Relaxed structures: LiFeS2O8

In LiFeS2O8, every Li atom was replaced by Na, Cu or Ag. Each began in the structure of LiFeS2O8, and the atoms and the lattice relaxed within its symmetry.

LiFeS2O8 (C2/m), spin-polarized, unstable to distortion according to a learned potential, relaxed in PBEsol (VASP):
{"group": "C2/m", "cell": {"a": 7.915, "b": 5.2, "c": 6.636, "beta": 93.22}, "sites": [["Fe", "2a", 0, 0, 0], ["Li", "2c", 0, 0, 0.5], ["O", "4i", 0.2394, 0, 0.9447], ["O", "4i", 0.2417, 0, 0.5766], ["O", "8j", 0.0444, 0.2668, 0.2224], ["S", "4i", 0.1568, 0.5, 0.236]]}

AgFeS2O8 (C2/m), spin-polarized, relaxed in PBEsol (VASP):
{"group": "C2/m", "cell": {"a": 8.147, "b": 5.211, "c": 7.232, "beta": 92.34}, "sites": [["Ag", "2c", 0, 0, 0.5], ["Fe", "2a", 0, 0, 0], ["O", "4i", 0.2307, 0, 0.9338], ["O", "4i", 0.236, 0.5, 0.4029], ["O", "8j", 0.0465, 0.2672, 0.2], ["S", "4i", 0.1542, 0.5, 0.2202]]}
